Relaxed structures: Sn

One point defect at a time was put into pure Sn: Sn vacancy; O interstitial; H interstitial. The perfect cell has 27 atoms. Its lattice was held, and the atoms relaxed.

A neutral Sn vacancy in Sn (Fm-3m), 27-atom cell, relaxed in PBE:
{"group": "Fm-3m", "cell": {"a": 14.486}, "sites": [["Sn", "24e", 0, 0, 0.3328], ["Sn", "32f", 0.1661, 0.1661, 0.3339], ["Sn", "48h", 0, 0.1664, 0.1664]]}

A neutral O interstitial in Sn (Fm-3m), 27-atom cell, relaxed in PBE:
{"group": "F-43m", "cell": {"a": 14.486}, "sites": [["O", "4a", 0, 0, 0], ["Sn", "4c", 0.25, 0.25, 0.25], ["Sn", "16e", 0.0826, 0.0826, 0.5826], ["Sn", "16e", 0.09, 0.09, 0.91], ["Sn", "24g", 0.0857, 0.25, 0.75], ["Sn", "48h", 0.0824, 0.0824, 0.2508]]}

A neutral H interstitial in Sn (Fm-3m), 27-atom cell, relaxed in PBE:
{"group": "F-43m", "cell": {"a": 14.486}, "sites": [["H", "4d", 0.25, 0.25, 0.75], ["Sn", "4a", 0, 0, 0], ["Sn", "16e", 0.1612, 0.1612, 0.6612], ["Sn", "16e", 0.166, 0.166, 0.334], ["Sn", "24f", 0, 0, 0.3345], ["Sn", "48h", 0.0014, 0.1678, 0.8322]]}
